Relaxed structures: PbO

In PbO, every Pb atom was replaced by Ge, Sn or Ba. Each began in the structure of PbO, and the atoms and the lattice relaxed within its symmetry.

PbO (P63mc), relaxed in r2SCAN+rVV10 (VASP):
{"group": "P6_3mc", "cell": {"a": 3.994, "c": 12.151}, "sites": [["O", "2a", 0, 0, 0.1788], ["O", "2b", "1/3", "2/3", 0.0433], ["Pb", "2a", 0, 0, 0.4933], ["Pb", "2b", "1/3", "2/3", 0.2283]]}

PbO (P63mc), relaxed in rev-vdW-DF2 (VASP):
{"group": "P6_3mc", "cell": {"a": 4.042, "c": 12.186}, "sites": [["O", "2a", 0, 0, 0.1807], ["O", "2b", "1/3", "2/3", 0.0414], ["Pb", "2a", 0, 0, 0.4937], ["Pb", "2b", "1/3", "2/3", 0.2279]]}

PbO (P63mc), relaxed in LDA (GPAW):
{"group": "P6_3mc", "cell": {"a": 3.93, "c": 11.835}, "sites": [["O", "2a", 0, 0, 0.1799], ["O", "2b", "1/3", "2/3", 0.0422], ["Pb", "2a", 0, 0, 0.4909], ["Pb", "2b", "1/3", "2/3", 0.2306]]}

GeO (P63mc), unstable to distortion according to a learned potential, relaxed in r2SCAN+rVV10 (VASP):
{"group": "P6_3mc", "cell": {"a": 3.641, "c": 10.871}, "sites": [["Ge", "2a", 0, 0, 0.4969], ["Ge", "2b", "1/3", "2/3", 0.2244], ["O", "2a", 0, 0, 0.1751], ["O", "2b", "1/3", "2/3", 0.0471]]}

GeO (P63mc), unstable to distortion according to a learned potential, relaxed in rev-vdW-DF2 (VASP):
{"group": "P6_3mc", "cell": {"a": 3.698, "c": 10.967}, "sites": [["Ge", "2a", 0, 0, 0.4978], ["Ge", "2b", "1/3", "2/3", 0.2237], ["O", "2a", 0, 0, 0.1764], ["O", "2b", "1/3", "2/3", 0.0458]]}

GeO (P63mc), unstable to distortion according to a learned potential, relaxed in LDA (GPAW):
{"group": "P6_3mc", "cell": {"a": 3.593, "c": 10.434}, "sites": [["Ge", "2a", 0, 0, 0.4914], ["Ge", "2b", "1/3", "2/3", 0.2297], ["O", "2a", 0, 0, 0.1789], ["O", "2b", "1/3", "2/3", 0.0436]]}

SnO (P63mc), unstable to distortion according to a learned potential, relaxed in r2SCAN+rVV10 (VASP):
{"group": "P6_3mc", "cell": {"a": 3.793, "c": 12.084}, "sites": [["O", "2a", 0, 0, 0.1731], ["O", "2b", "1/3", "2/3", 0.0491], ["Sn", "2a", 0, 0, 0.4937], ["Sn", "2b", "1/3", "2/3", 0.2277]]}

SnO (P63mc), unstable to distortion according to a learned potential, relaxed in rev-vdW-DF2 (VASP):
{"group": "P6_3mc", "cell": {"a": 3.851, "c": 12.088}, "sites": [["O", "2a", 0, 0, 0.1748], ["O", "2b", "1/3", "2/3", 0.0474], ["Sn", "2a", 0, 0, 0.4937], ["Sn", "2b", "1/3", "2/3", 0.2277]]}

SnO (P63mc), unstable to distortion according to a learned potential, relaxed in LDA (GPAW):
{"group": "P6_3mc", "cell": {"a": 3.748, "c": 11.6}, "sites": [["O", "2a", 0, 0, 0.1757], ["O", "2b", "1/3", "2/3", 0.0467], ["Sn", "2a", 0, 0, 0.4897], ["Sn", "2b", "1/3", "2/3", 0.2315]]}

BaO (P63mc), relaxed in r2SCAN+rVV10 (VASP):
{"group": "P6_3mc", "cell": {"a": 4.453, "c": 11.128}, "sites": [["Ba", "2a", 0, 0, 0.4807], ["Ba", "2b", "1/3", "2/3", 0.2326], ["O", "2a", 0, 0, 0.2264], ["O", "2b", "1/3", "2/3", 0.0039]]}

BaO (P63mc), relaxed in rev-vdW-DF2 (VASP):
{"group": "P6_3mc", "cell": {"a": 4.456, "c": 11.231}, "sites": [["Ba", "2a", 0, 0, 0.4806], ["Ba", "2b", "1/3", "2/3", 0.231], ["O", "2a", 0, 0, 0.2268], ["O", "2b", "1/3", "2/3", 0.0052]]}

BaO (P63mc), relaxed in LDA (GPAW):
{"group": "P6_3mc", "cell": {"a": 4.409, "c": 11.022}, "sites": [["Ba", "2a", 0, 0, 0.4802], ["Ba", "2b", "1/3", "2/3", 0.2324], ["O", "2a", 0, 0, 0.2254], ["O", "2b", "1/3", "2/3", 0.0056]]}

SnO (P63mc), held on the lattice of PbO, relaxed in r2SCAN+rVV10 (VASP):
{"group": "P6_3mc", "cell": {"a": 3.994, "c": 12.153}, "sites": [["O", "2a", 0, 0, 0.1739], ["O", "2b", "1/3", "2/3", 0.0482], ["Sn", "2a", 0, 0, 0.4998], ["Sn", "2b", "1/3", "2/3", 0.2217]]}

SnO (P63mc), held on the lattice of PbO, relaxed in rev-vdW-DF2 (VASP):
{"group": "P6_3mc", "cell": {"a": 4.042, "c": 12.187}, "sites": [["O", "2a", 0, 0, 0.1758], ["O", "2b", "1/3", "2/3", 0.0463], ["Sn", "2a", 0, 0, 0.4999], ["Sn", "2b", "1/3", "2/3", 0.2216]]}

SnO (P63mc), held on the lattice of PbO, relaxed in LDA (GPAW):
{"group": "P6_3mc", "cell": {"a": 3.93, "c": 11.835}, "sites": [["O", "2a", 0, 0, 0.1757], ["O", "2b", "1/3", "2/3", 0.0465], ["Sn", "2a", 0, 0, 0.4973], ["Sn", "2b", "1/3", "2/3", 0.2241]]}
